Relaxed structures: Ba2AuN

Biaxial strain was applied to Ba2AuN in the (001) plane. Positive strain is tensile. Indices refer to the conventional cell of the ordered crystal (Cmcm). The atoms and the rest of the lattice relaxed, so that the only stress is the imposed one.

Ba2AuN (Cmcm), relaxed in vdW-DF3-opt2 (Quantum ESPRESSO):
{"group": "Cmcm", "cell": {"a": 3.868, "b": 19.927, "c": 5.611}, "sites": [["Au", "4c", 0, 0.457, 0.75], ["Ba", "4c", 0, 0.0965, 0.75], ["Ba", "4c", 0, 0.2877, 0.75], ["N", "4c", 0, 0.3079, 0.25]]}

Ba2AuN (Cmcm), -2% biaxial strain in the (001) plane, relaxed in r2SCAN (VASP):
{"group": "Cmcm", "cell": {"a": 3.796, "b": 19.59, "c": 5.765}, "sites": [["Au", "4c", 0, 0.4567, 0.75], ["Ba", "4c", 0, 0.0971, 0.75], ["Ba", "4c", 0, 0.2878, 0.75], ["N", "4c", 0, 0.3072, 0.25]]}

Ba2AuN (Cmcm), -2% biaxial strain in the (001) plane, relaxed in PBEsol (VASP):
{"group": "Cmcm", "cell": {"a": 3.759, "b": 19.305, "c": 5.626}, "sites": [["Au", "4c", 0, 0.4591, 0.75], ["Ba", "4c", 0, 0.0968, 0.75], ["Ba", "4c", 0, 0.2894, 0.75], ["N", "4c", 0, 0.3065, 0.25]]}

Ba2AuN (Cmcm), -1% biaxial strain in the (001) plane, relaxed in r2SCAN (VASP):
{"group": "Cmcm", "cell": {"a": 3.835, "b": 19.79, "c": 5.72}, "sites": [["Au", "4c", 0, 0.4571, 0.75], ["Ba", "4c", 0, 0.0974, 0.75], ["Ba", "4c", 0, 0.2872, 0.75], ["N", "4c", 0, 0.3076, 0.25]]}

Ba2AuN (Cmcm), -1% biaxial strain in the (001) plane, relaxed in PBEsol (VASP):
{"group": "Cmcm", "cell": {"a": 3.798, "b": 19.502, "c": 5.57}, "sites": [["Au", "4c", 0, 0.4594, 0.75], ["Ba", "4c", 0, 0.0968, 0.75], ["Ba", "4c", 0, 0.2887, 0.75], ["N", "4c", 0, 0.3071, 0.25]]}

Ba2AuN (Cmcm), +1% biaxial strain in the (001) plane, relaxed in r2SCAN (VASP):
{"group": "Cmcm", "cell": {"a": 3.913, "b": 20.19, "c": 5.608}, "sites": [["Au", "4c", 0, 0.4579, 0.75], ["Ba", "4c", 0, 0.0979, 0.75], ["Ba", "4c", 0, 0.2863, 0.75], ["N", "4c", 0, 0.3082, 0.25]]}

Ba2AuN (Cmcm), +1% biaxial strain in the (001) plane, relaxed in PBEsol (VASP):
{"group": "Cmcm", "cell": {"a": 3.875, "b": 19.896, "c": 5.438}, "sites": [["Au", "4c", 0, 0.4605, 0.75], ["Ba", "4c", 0, 0.097, 0.75], ["Ba", "4c", 0, 0.2883, 0.75], ["N", "4c", 0, 0.3071, 0.25]]}

Ba2AuN (Cmcm), +2% biaxial strain in the (001) plane, relaxed in r2SCAN (VASP):
{"group": "Cmcm", "cell": {"a": 3.951, "b": 20.39, "c": 5.555}, "sites": [["Au", "4c", 0, 0.4585, 0.75], ["Ba", "4c", 0, 0.0982, 0.75], ["Ba", "4c", 0, 0.2859, 0.75], ["N", "4c", 0, 0.3085, 0.25]]}

Ba2AuN (Cmcm), +2% biaxial strain in the (001) plane, relaxed in PBEsol (VASP):
{"group": "Cmcm", "cell": {"a": 3.913, "b": 20.093, "c": 5.392}, "sites": [["Au", "4c", 0, 0.4611, 0.75], ["Ba", "4c", 0, 0.0972, 0.75], ["Ba", "4c", 0, 0.2879, 0.75], ["N", "4c", 0, 0.3074, 0.25]]}

Ba2AuN (Cmcm), +2% biaxial strain in the (001) plane, relaxed in vdW-DF3-opt2 (Quantum ESPRESSO):
{"group": "Cmcm", "cell": {"a": 3.945, "b": 20.325, "c": 5.515}, "sites": [["Au", "4c", 0, 0.4578, 0.75], ["Ba", "4c", 0, 0.0969, 0.75], ["Ba", "4c", 0, 0.2869, 0.75], ["N", "4c", 0, 0.3084, 0.25]]}

Ba2AuN (Cmcm), +2% biaxial strain in the (001) plane, other dimensions held, relaxed in r2SCAN (VASP):
{"group": "Cmcm", "cell": {"a": 3.951, "b": 20.39, "c": 5.665}, "sites": [["Au", "4c", 0, 0.4578, 0.75], ["Ba", "4c", 0, 0.0985, 0.75], ["Ba", "4c", 0, 0.2856, 0.75], ["N", "4c", 0, 0.3079, 0.25]]}

Ba2AuN (Cmcm), +2% biaxial strain in the (001) plane, other dimensions held, relaxed in PBEsol (VASP):
{"group": "Cmcm", "cell": {"a": 3.913, "b": 20.093, "c": 5.51}, "sites": [["Au", "4c", 0, 0.4607, 0.75], ["Ba", "4c", 0, 0.0975, 0.75], ["Ba", "4c", 0, 0.2872, 0.75], ["N", "4c", 0, 0.3073, 0.25]]}
